Relaxed structures: Mo3Ni2N

One point defect at a time was put into Mo3Ni2N: Ni vacancy; Mo vacancy; C interstitial. The perfect cell has 24 atoms. Its lattice was held, and the atoms relaxed.

Mo3Ni2N (P4132), relaxed in r2SCAN:
{"group": "P4_132", "cell": {"a": 6.609}, "sites": [["Mo", "12d", 0.0496, 0.875, 0.7004], ["N", "4a", 0.125, 0.625, 0.875], ["Ni", "8c", 0.0667, 0.0667, 0.0667]]}

Mo3Ni2N (P4132), relaxed in PBEsol:
{"group": "P4_132", "cell": {"a": 6.576}, "sites": [["Mo", "12d", 0.0492, 0.875, 0.7008], ["N", "4a", 0.125, 0.625, 0.875], ["Ni", "8c", 0.0663, 0.0663, 0.0663]]}

A neutral Ni vacancy in Mo3Ni2N (P4132), 24-atom cell, relaxed in r2SCAN:
{"group": "R3", "cell": {"a": 9.347, "c": 11.448}, "sites": [["Mo", "9b", 0.007, 0.4265, 0.3735], ["Mo", "9b", 0.0571, 0.1924, 0.4911], ["Mo", "9b", 0.1585, 0.6675, 0.5409], ["Mo", "9b", 0.1906, 0.0581, 0.2594], ["N", "3a", 0, 0, 0.3759], ["N", "9b", 0.0003, 0.2489, 0.8768], ["Ni", "3a", 0, 0, 0.6829], ["Ni", "9b", 0.053, 0.5932, 0.7721], ["Ni", "9b", 0.12, 0.743, 0.3112]]}

A neutral Ni vacancy in Mo3Ni2N (P4132), 24-atom cell, relaxed in PBEsol:
{"group": "R3", "cell": {"a": 9.299, "c": 11.389}, "sites": [["Mo", "9b", 0.0062, 0.4258, 0.3736], ["Mo", "9b", 0.0575, 0.1924, 0.4908], ["Mo", "9b", 0.159, 0.667, 0.5411], ["Mo", "9b", 0.1913, 0.058, 0.2597], ["N", "3a", 0, 0, 0.3756], ["N", "9b", 0, 0.2492, 0.8764], ["Ni", "3a", 0, 0, 0.6831], ["Ni", "9b", 0.0532, 0.5924, 0.772], ["Ni", "9b", 0.1199, 0.7432, 0.3114]]}

A neutral Mo vacancy in Mo3Ni2N (P4132), 24-atom cell, relaxed in r2SCAN:
23
Lattice="6.6093 0 0 0 6.6093 0 0 0 6.6093" pbc="T T T"
Mo 5.768 4.651 0.298
Ni 0.44 0.447 0.443
Mo 1.276 2.976 0.905
N 4.131 5.814 0.857
Ni 5.368 2.118 1.146
Mo 2.911 0.809 1.38
Mo 3.648 4.129 1.98
Ni 1.212 5.4 2.1
N 2.436 2.451 2.511
Mo 5.351 6.337 2.461
Ni 6.149 3.782 2.836
Mo 4.131 1.952 3.604
Ni 2.894 6.103 3.771
N 5.825 0.858 4.103
Mo 1.942 3.587 4.103
Ni 4.551 4.495 4.522
Mo 0.377 5.862 4.629
Mo 6.319 2.45 5.239
Ni 2.113 1.184 5.434
Mo 4.614 0.328 5.781
N 0.826 4.127 5.779
Ni 3.711 2.87 6.147
Mo 2.494 5.255 6.303

A neutral Mo vacancy in Mo3Ni2N (P4132), 24-atom cell, relaxed in PBEsol:
23
Lattice="6.5755 0 0 0 6.5755 0 0 0 6.5755" pbc="T T T"
Mo 5.74 4.628 0.297
Ni 0.434 0.44 0.432
N 4.11 5.779 0.848
Mo 1.276 2.965 0.902
Ni 5.335 2.103 1.145
Mo 2.905 0.809 1.368
Mo 3.622 4.105 1.97
Ni 1.21 5.363 2.084
N 2.42 2.432 2.505
Mo 5.314 6.3 2.453
Ni 6.117 3.759 2.825
Mo 4.11 1.942 3.586
Ni 2.885 6.077 3.747
N 5.799 0.861 4.076
Mo 1.932 3.575 4.081
Ni 4.53 4.477 4.504
Mo 0.368 5.833 4.608
Mo 6.288 2.437 5.219
Ni 2.102 1.181 5.403
Mo 4.597 0.326 5.749
N 0.822 4.105 5.749
Ni 3.69 2.86 6.121
Mo 2.479 5.229 6.272

A neutral C interstitial in Mo3Ni2N (P4132), 24-atom cell, relaxed in r2SCAN:
25
Lattice="6.6093 0 0 0 6.6093 0 0 0 6.6093" pbc="T T T"
Mo 5.832 4.694 0.327
Ni 0.475 0.505 0.403
Mo 1.414 3.004 0.753
N 4.173 5.811 0.854
Ni 5.387 2.141 1.217
Mo 2.989 0.848 1.379
Mo 3.72 4.124 1.97
Ni 1.239 5.339 1.975
N 2.516 2.54 2.482
Mo 5.317 6.34 2.487
Ni 6.181 3.879 2.836
Mo 0.634 1.647 2.915
C 1.739 0.063 3.061
Mo 4.166 2.036 3.667
Ni 3.154 6.099 3.857
N 5.79 0.88 4.173
Mo 2.04 3.664 4.151
Ni 4.653 4.502 4.577
Mo 0.425 5.884 4.618
Mo 6.327 2.535 5.329
Ni 2.142 1.239 5.365
N 0.863 4.214 5.747
Mo 4.695 0.376 5.839
Ni 3.777 2.884 6.173
Mo 2.553 5.298 6.289

A neutral C interstitial in Mo3Ni2N (P4132), 24-atom cell, relaxed in PBEsol:
25
Lattice="6.5755 0 0 0 6.5755 0 0 0 6.5755" pbc="T T T"
Mo 5.807 4.67 0.325
Ni 0.472 0.502 0.404
Mo 1.412 2.988 0.743
N 4.157 5.782 0.849
Ni 5.355 2.128 1.213
Mo 2.965 0.827 1.391
Mo 3.696 4.105 1.956
Ni 1.239 5.302 1.956
N 2.499 2.527 2.466
Mo 5.295 6.312 2.473
Ni 6.146 3.86 2.822
Mo 0.629 1.644 2.906
C 1.724 0.057 3.054
Mo 4.141 2.021 3.644
Ni 3.152 6.073 3.84
Mo 2.026 3.649 4.125
N 5.757 0.878 4.154
Ni 4.635 4.48 4.559
Mo 0.419 5.86 4.595
Ni 2.126 1.236 5.327
Mo 6.295 2.525 5.297
N 0.861 4.194 5.717
Mo 4.673 0.373 5.811
Ni 3.756 2.87 6.141
Mo 2.543 5.27 6.258
